Relaxed structures: MgCd7Te8

In MgCd7Te8, one Te atom in 24 (site 2 of 8) was replaced by Se or Sb. All runs used one cell of 48 atoms, in which the atoms and the lattice relaxed.

MgCd7Te8 (R3m), relaxed in r2SCAN:
{"group": "R3m", "cell": {"a": 4.631, "c": 90.638}, "sites": [["Cd", "3a", 0, 0, 0.0001], ["Cd", "3a", 0, 0, 0.2498], ["Cd", "3a", 0, 0, 0.3753], ["Cd", "3a", 0, 0, 0.4995], ["Cd", "3a", 0, 0, 0.625], ["Cd", "3a", 0, 0, 0.7504], ["Cd", "3a", 0, 0, 0.8747], ["Mg", "3a", 0, 0, 0.1252], ["Te", "3a", 0, 0, 0.0943], ["Te", "3a", 0, 0, 0.2185], ["Te", "3a", 0, 0, 0.3439], ["Te", "3a", 0, 0, 0.4681], ["Te", "3a", 0, 0, 0.5937], ["Te", "3a", 0, 0, 0.7191], ["Te", "3a", 0, 0, 0.8434], ["Te", "3a", 0, 0, 0.9688]]}

MgCd7Te8 (started in R3m), relaxed in PBEsol (doubtful: it relaxed to a cell whose proportions differ from the given one's by over 8%):
{"group": "Cm", "cell": {"a": 7.943, "b": 4.586, "c": 30.034, "beta": 95.05}, "sites": [["Cd", "2a", 0.0003, 0.5, 0.501], ["Cd", "2a", 0.1248, 0.5, 0.8745], ["Cd", "2a", 0.1252, 0, 0.3755], ["Cd", "2a", 0.2498, 0, 0.7493], ["Cd", "2a", 0.2501, 0.5, 0.2503], ["Cd", "2a", 0.375, 0, 0.125], ["Cd", "2a", 0.4999, 0.5, 0.9997], ["Mg", "2a", 0.3748, 0.5, 0.6245], ["Te", "2a", 0.0312, 0, 0.0936], ["Te", "2a", 0.0316, 0.5, 0.595], ["Te", "2a", 0.1561, 0.5, 0.9684], ["Te", "2a", 0.1565, 0, 0.4694], ["Te", "2a", 0.281, 0, 0.8431], ["Te", "2a", 0.2814, 0.5, 0.3442], ["Te", "2a", 0.4059, 0.5, 0.7177], ["Te", "2a", 0.4063, 0, 0.2189]]}

MgCd7Te8 (R3m), relaxed in HSE06:
{"group": "R3m", "cell": {"a": 4.634, "c": 90.703}, "sites": [["Cd", "3a", 0, 0, 0.0002], ["Cd", "3a", 0, 0, 0.2498], ["Cd", "3a", 0, 0, 0.3753], ["Cd", "3a", 0, 0, 0.4995], ["Cd", "3a", 0, 0, 0.625], ["Cd", "3a", 0, 0, 0.7504], ["Cd", "3a", 0, 0, 0.8747], ["Mg", "3a", 0, 0, 0.1252], ["Te", "3a", 0, 0, 0.0943], ["Te", "3a", 0, 0, 0.2185], ["Te", "3a", 0, 0, 0.344], ["Te", "3a", 0, 0, 0.4681], ["Te", "3a", 0, 0, 0.5937], ["Te", "3a", 0, 0, 0.7191], ["Te", "3a", 0, 0, 0.8434], ["Te", "3a", 0, 0, 0.9688]]}

Se substituting for Te (site 2 of 8) in MgCd7Te8 (R3m), 1 in 24, relaxed in r2SCAN:
48
Lattice="-0.0001 7.9986 -0.0001 6.9269 3.9993 -0.0002 -2.3083 -1.3327 -30.134" pbc="T T T"
Cd -0.013 2.659 -30.099
Cd 4.618 2.683 -30.099
Cd 2.324 6.658 -30.099
Te -0.021 2.654 -27.261
Te 4.619 2.691 -27.261
Te 2.331 6.653 -27.261
Cd 2.31 1.333 -26.346
Cd 0 5.333 -26.346
Cd 4.618 5.333 -26.215
Te 2.31 1.333 -23.519
Te 0.001 5.333 -23.519
Se 4.618 5.333 -23.53
Cd -0.101 0.059 -22.656
Cd 2.411 4.058 -22.656
Cd 4.618 7.882 -22.656
Te -0.013 0.008 -19.813
Te 2.323 4.007 -19.814
Te 4.619 7.983 -19.814
Cd 0.008 2.671 -18.853
Cd 2.302 6.67 -18.853
Cd 4.618 10.656 -18.853
Te 0.005 2.669 -16.015
Te 2.305 6.668 -16.016
Te 4.618 10.66 -16.016
Cd 4.618 5.333 -15.061
Cd 2.309 1.333 -15.044
Cd 0 5.333 -15.044
Te 2.31 1.333 -12.204
Te 0 5.333 -12.204
Te 4.618 5.332 -12.215
Mg -0.002 0.002 -11.329
Mg 2.311 4 -11.329
Mg 4.619 7.996 -11.329
Te -0.001 0.002 -8.529
Te 2.309 3.999 -8.529
Te 4.619 7.997 -8.529
Cd 0 2.666 -7.554
Cd 4.618 2.666 -7.56
Cd 2.309 6.666 -7.56
Te 0 2.666 -4.718
Te 4.618 2.666 -4.725
Te 2.309 6.666 -4.725
Cd 0 5.335 -3.763
Cd 4.616 5.331 -3.764
Cd 2.311 9.331 -3.763
Te 0 5.344 -0.925
Te 4.608 5.327 -0.926
Te 2.319 9.326 -0.925

Se substituting for Te (site 2 of 8) in MgCd7Te8 (R3m), 1 in 24, relaxed in PBEsol (doubtful: it relaxed to a cell whose proportions differ from the given one's by over 8%):
48
Lattice="-0.0002 7.9226 -0.0002 6.8609 3.9612 -0.0004 -2.2857 -1.3197 -29.8384" pbc="T T T"
Cd -0.013 2.634 -29.801
Cd 4.575 2.658 -29.801
Cd 2.302 6.595 -29.801
Te -0.02 2.63 -26.992
Te 4.575 2.665 -26.992
Te 2.309 6.591 -26.992
Cd 2.288 1.321 -26.089
Cd 0.001 5.282 -26.089
Cd 4.575 5.282 -25.962
Te 2.288 1.321 -23.29
Te 0.001 5.282 -23.29
Se 4.575 5.282 -23.301
Cd -0.098 0.058 -22.438
Cd 2.387 4.019 -22.439
Cd 4.575 7.809 -22.439
Te -0.012 0.008 -19.625
Te 2.301 3.969 -19.625
Te 4.575 7.908 -19.625
Cd 0.009 2.646 -18.677
Cd 2.28 6.607 -18.678
Cd 4.575 10.555 -18.678
Te 0.005 2.644 -15.869
Te 2.283 6.605 -15.87
Te 4.575 10.559 -15.87
Cd 2.288 1.321 -14.912
Cd 0.001 5.282 -14.912
Cd 4.575 5.282 -14.93
Te 2.288 1.321 -12.102
Te 0.001 5.283 -12.102
Te 4.574 5.282 -12.116
Mg -0.002 0.002 -11.215
Mg 2.29 3.963 -11.215
Mg 4.575 7.92 -11.215
Te -0.001 0.002 -8.425
Te 2.286 3.961 -8.426
Te 4.575 7.921 -8.426
Cd 0 2.641 -7.465
Cd 4.574 2.64 -7.472
Cd 2.286 6.602 -7.472
Te 0 2.641 -4.659
Te 4.574 2.641 -4.667
Te 2.287 6.602 -4.667
Cd 0 5.284 -3.718
Cd 4.572 5.28 -3.719
Cd 2.289 9.242 -3.718
Te 0 5.293 -0.91
Te 4.564 5.276 -0.91
Te 2.297 9.237 -0.91

Se substituting for Te (site 2 of 8) in MgCd7Te8 (R3m), 1 in 24, relaxed in HSE06:
48
Lattice="0 8.004 0 6.9316 4.002 0.0001 -2.3107 -1.3341 -30.1552" pbc="T T T"
Cd -0.013 2.66 -30.123
Cd 4.621 2.683 -30.123
Cd 2.323 6.662 -30.123
Te -0.021 2.656 -27.282
Te 4.621 2.691 -27.282
Te 2.331 6.658 -27.282
Cd 2.31 1.334 -26.366
Cd 0 5.336 -26.366
Cd 4.621 5.336 -26.238
Te 2.31 1.334 -23.536
Te 0 5.336 -23.536
Se 4.621 5.336 -23.547
Cd -0.1 0.057 -22.668
Cd 2.41 4.059 -22.668
Cd 4.621 7.889 -22.668
Te -0.013 0.007 -19.824
Te 2.323 4.009 -19.824
Te 4.621 7.989 -19.824
Cd 0.006 2.672 -18.863
Cd 2.304 6.674 -18.863
Cd 4.621 10.665 -18.863
Te 0.004 2.67 -16.023
Te 2.307 6.672 -16.023
Te 4.621 10.668 -16.023
Cd 2.311 1.334 -15.054
Cd 0 5.336 -15.054
Cd 4.621 5.336 -15.067
Te 2.311 1.334 -12.211
Te 0 5.336 -12.211
Te 4.621 5.336 -12.22
Mg -0.002 0.001 -11.334
Mg 2.312 4.003 -11.334
Mg 4.621 8.002 -11.334
Te -0.001 0.001 -8.534
Te 2.31 4.002 -8.534
Te 4.622 8.003 -8.534
Cd 0 2.668 -7.564
Cd 4.621 2.668 -7.568
Cd 2.31 6.67 -7.568
Te 0 2.668 -4.725
Te 4.621 2.668 -4.73
Te 2.31 6.67 -4.73
Cd 0 5.338 -3.769
Cd 4.619 5.335 -3.77
Cd 2.312 9.337 -3.769
Te 0 5.346 -0.928
Te 4.612 5.331 -0.928
Te 2.319 9.333 -0.928

Sb substituting for Te (site 2 of 8) in MgCd7Te8 (R3m), 1 in 24, relaxed in r2SCAN:
48
Lattice="-0.0012 8.0144 0.0036 6.9389 4.0062 0.0072 -2.3363 -1.3489 -30.2201" pbc="T T T"
Te -0.028 2.656 -27.389
Te 2.284 6.665 -27.393
Te 4.599 10.667 -27.389
Cd 2.287 1.32 -26.422
Cd -0.027 5.328 -26.422
Cd 4.591 5.322 -26.378
Te 2.296 1.326 -23.579
Te -0.017 5.333 -23.579
Sb 4.612 5.334 -23.612
Cd -0.08 0.024 -22.67
Cd 2.348 4.028 -22.673
Cd 4.605 7.932 -22.662
Te 2.296 3.997 -19.811
Te 0.007 8.002 -19.806
Te 4.618 8.027 -19.803
Cd -0.023 2.658 -18.868
Cd 4.619 2.685 -18.859
Cd 2.321 6.665 -18.859
Te -0.008 2.667 -16.022
Te 4.619 2.669 -16.014
Te 2.307 6.673 -16.014
Cd 2.304 1.331 -15.068
Cd -0.009 5.338 -15.068
Cd 4.618 5.338 -15.056
Te 2.305 1.331 -12.221
Te -0.008 5.338 -12.221
Te 4.619 5.338 -12.211
Mg 2.304 4.002 -11.351
Mg -0.008 8.009 -11.35
Mg 4.617 8.011 -11.347
Te -0.006 -0.004 -8.552
Te 2.306 4.003 -8.548
Te 4.619 8.011 -8.545
Cd -0.008 2.667 -7.589
Cd 4.619 2.667 -7.584
Cd 2.305 6.674 -7.584
Te -0.006 2.668 -4.755
Te 4.621 2.668 -4.749
Te 2.307 6.676 -4.749
Cd 2.306 1.333 -3.798
Cd -0.006 5.338 -3.798
Cd 4.619 5.339 -3.793
Te 2.304 1.337 -0.964
Te -0.004 5.335 -0.964
Te 4.625 5.342 -0.959
Cd 2.313 4.007 0.002
Cd 4.614 8.015 0
Cd 6.933 12.01 0.003

Sb substituting for Te (site 2 of 8) in MgCd7Te8 (R3m), 1 in 24, relaxed in PBEsol (doubtful: it relaxed to a cell whose proportions differ from the given one's by over 8%):
48
Lattice="-0.0006 7.9402 0.0011 6.8756 3.9696 0.0022 -2.2991 -1.3274 -29.8941" pbc="T T T"
Cd -0.002 2.646 -29.889
Te -0.008 2.642 -27.091
Te 4.576 2.642 -27.093
Te 2.284 6.613 -27.093
Cd 2.284 1.319 -26.136
Cd -0.008 5.289 -26.136
Cd 4.573 5.287 -26.099
Sb 4.579 5.29 -23.356
Te 2.286 1.32 -23.326
Te -0.006 5.29 -23.326
Cd -0.06 0.027 -22.439
Cd 2.338 3.996 -22.441
Cd 4.577 7.874 -22.437
Te 2.276 3.961 -19.609
Te 0.01 7.93 -19.607
Te 4.58 7.954 -19.606
Cd -0.019 2.636 -18.68
Cd 4.58 2.663 -18.677
Cd 2.304 6.605 -18.677
Te -0.005 2.644 -15.862
Te 4.581 2.647 -15.86
Te 2.29 6.614 -15.86
Cd 2.288 1.321 -14.928
Cd -0.004 5.291 -14.928
Cd 4.58 5.291 -14.917
Te 2.289 1.322 -12.111
Te -0.003 5.292 -12.111
Te 4.581 5.292 -12.102
Mg 2.287 3.967 -11.231
Mg -0.002 7.937 -11.231
Mg 4.58 7.94 -11.23
Te -0.001 -0.001 -8.44
Te 2.29 3.969 -8.439
Te 4.581 7.939 -8.437
Cd -0.002 2.645 -7.495
Cd 4.582 2.645 -7.492
Cd 2.29 6.615 -7.492
Te -0.001 2.646 -4.69
Te 4.583 2.646 -4.687
Te 2.291 6.616 -4.687
Cd 2.29 1.323 -3.748
Cd -0.001 5.292 -3.748
Cd 4.583 5.293 -3.747
Te 2.287 1.327 -0.944
Te 0 5.287 -0.944
Te 4.588 5.296 -0.942
Cd -0.001 7.932 0.003
Cd 4.576 7.944 0.004

Sb substituting for Te (site 2 of 8) in MgCd7Te8 (R3m), 1 in 24, relaxed in HSE06:
48
Lattice="0 8.0086 0.0005 6.9356 4.0043 0.0011 -2.3152 -1.3367 -30.3374" pbc="T T T"
Te -0.004 2.667 -27.523
Te 2.304 6.672 -27.523
Te 4.618 10.673 -27.523
Cd 2.306 1.332 -26.555
Cd -0.005 5.336 -26.555
Cd 4.617 5.335 -26.506
Te 2.309 1.334 -23.692
Te -0.002 5.337 -23.692
Sb 4.622 5.338 -23.74
Cd -0.059 0.03 -22.724
Cd 2.365 4.035 -22.725
Cd 4.621 7.943 -22.723
Te 2.301 3.998 -19.877
Te 0.013 8.002 -19.876
Te 4.624 8.024 -19.875
Cd -0.014 2.661 -18.914
Cd 4.624 2.687 -18.912
Cd 2.327 6.666 -18.912
Te 0 2.669 -16.072
Te 4.625 2.673 -16.071
Te 2.315 6.674 -16.071
Cd 2.313 1.336 -15.112
Cd 0.002 5.34 -15.112
Cd 4.626 5.34 -15.103
Te 2.312 1.335 -12.267
Te 0 5.339 -12.267
Te 4.624 5.339 -12.26
Mg 2.311 4.004 -11.387
Mg 0.001 8.008 -11.387
Mg 4.624 8.01 -11.386
Te -0.001 -0.001 -8.588
Te 2.311 4.004 -8.587
Te 4.622 8.009 -8.587
Cd -0.001 2.669 -7.622
Cd 4.623 2.669 -7.619
Cd 2.311 6.673 -7.619
Te -0.003 2.668 -4.785
Te 4.621 2.668 -4.782
Te 2.31 6.672 -4.782
Cd 2.308 1.334 -3.824
Cd -0.003 5.337 -3.824
Cd 4.622 5.338 -3.823
Te 2.304 1.336 -0.985
Te -0.003 5.332 -0.985
Te 4.626 5.34 -0.984
Cd 2.316 4.006 -0.022
Cd 4.614 8.011 -0.022
Cd 6.933 12.003 -0.022
